Relaxed structures: Co2Cu

Films of Co2Cu with (100) faces were cut to different thicknesses. Each has the bulk's composition, and bare surfaces. Indices refer to the conventional cell of the ordered crystal (I4/mmm). On the cubic axes of the simpler crystal in which Co and Cu aren't told apart, (100) is of the type {110}. The in-plane lattice was held at the bulk's, and all atoms relaxed.

The (100) surface of Co2Cu (I4/mmm), 3.8 Å film, spin-polarized, relaxed in PBE:
9
Lattice="2.5455 0 0 0 10.4614 0 0 0 15.5455" pbc="T T F"
Cu 1.273 5.231 6.39
Co 1.273 1.931 6.663
Co 1.273 8.53 6.663
Cu 0 0 7.773
Co 0 3.621 7.773
Co 0 6.84 7.773
Co 1.273 1.931 8.883
Co 1.273 8.53 8.883
Cu 1.273 5.231 9.155

The (100) surface of Co2Cu (I4/mmm), 5.1 Å film, spin-polarized, relaxed in PBE:
12
Lattice="2.5455 0 0 0 10.4614 0 0 0 16.8183" pbc="T T F"
Cu 1.273 5.231 6.424
Co 1.273 2.369 6.715
Co 1.273 8.092 6.715
Cu 0 0 6.916
Co 0 3.883 8.091
Co 0 6.579 8.091
Co 1.273 1.348 8.728
Co 1.273 9.114 8.728
Cu 1.273 5.231 9.902
Co 0 2.861 10.104
Co 0 7.6 10.104
Cu 0 0 10.394

The (100) surface of Co2Cu (I4/mmm), 6.4 Å film, spin-polarized, relaxed in PBE:
15
Lattice="2.5455 0 0 0 10.4614 0 0 0 18.091" pbc="T T F"
Cu 1.273 5.231 6.501
Co 1.273 1.865 6.654
Co 1.273 8.597 6.654
Cu 0 0 7.721
Co 0 3.489 7.766
Co 0 6.973 7.766
Co 1.273 1.837 9.046
Cu 1.273 5.231 9.046
Co 1.273 8.624 9.046
Co 0 3.489 10.325
Co 0 6.973 10.325
Cu 0 0 10.37
Co 1.273 1.865 11.437
Co 1.273 8.597 11.437
Cu 1.273 5.231 11.59
